Relaxed structures: Sc3O

In Sc3O, every O atom was replaced by C, N or S. Each began in the structure of Sc3O, and the atoms and the lattice relaxed within its symmetry.

Sc3O (R-3c), relaxed in r2SCAN (VASP):
{"group": "R-3c", "cell": {"a": 5.653, "c": 15.516}, "sites": [["O", "6b", 0, 0, 0], ["Sc", "18e", 0, 0.3495, 0.25]]}

Sc3O (R-3c), relaxed in PBEsol (VASP):
{"group": "R-3c", "cell": {"a": 5.584, "c": 15.306}, "sites": [["O", "6b", 0, 0, 0], ["Sc", "18e", 0, 0.3481, 0.75]]}

Sc3C (R-3c), relaxed in PBEsol (VASP):
{"group": "R-3c", "cell": {"a": 5.654, "c": 16.056}, "sites": [["C", "6b", 0, 0, 0], ["Sc", "18e", 0, 0.3457, 0.25]]}

Sc3N (R-3c), relaxed in r2SCAN (VASP):
{"group": "R-3c", "cell": {"a": 5.668, "c": 15.718}, "sites": [["N", "6b", 0, 0, 0], ["Sc", "18e", 0, 0.3549, 0.25]]}

Sc3N (R-3c), relaxed in PBEsol (VASP):
{"group": "R-3c", "cell": {"a": 5.591, "c": 15.525}, "sites": [["N", "6b", 0, 0, 0], ["Sc", "18e", 0, 0.3523, 0.25]]}

Sc3S (R-3c), relaxed in r2SCAN (VASP):
{"group": "R-3c", "cell": {"a": 6.066, "c": 17.008}, "sites": [["S", "6b", 0, 0, 0], ["Sc", "18e", 0, 0.3226, 0.25]]}

Sc3S (R-3c), relaxed in PBEsol (VASP):
{"group": "R-3c", "cell": {"a": 5.981, "c": 16.802}, "sites": [["S", "6b", 0, 0, 0], ["Sc", "18e", 0, 0.321, 0.25]]}

Sc3N (R-3c), held on the lattice of Sc3O, relaxed in r2SCAN (VASP):
{"group": "R-3c", "cell": {"a": 5.653, "c": 15.516}, "sites": [["N", "6b", 0, 0, 0], ["Sc", "18e", 0, 0.3539, 0.25]]}

Sc3N (R-3c), held on the lattice of Sc3O, relaxed in PBEsol (VASP):
{"group": "R-3c", "cell": {"a": 5.584, "c": 15.306}, "sites": [["N", "6b", 0, 0, 0], ["Sc", "18e", 0, 0.3514, 0.25]]}
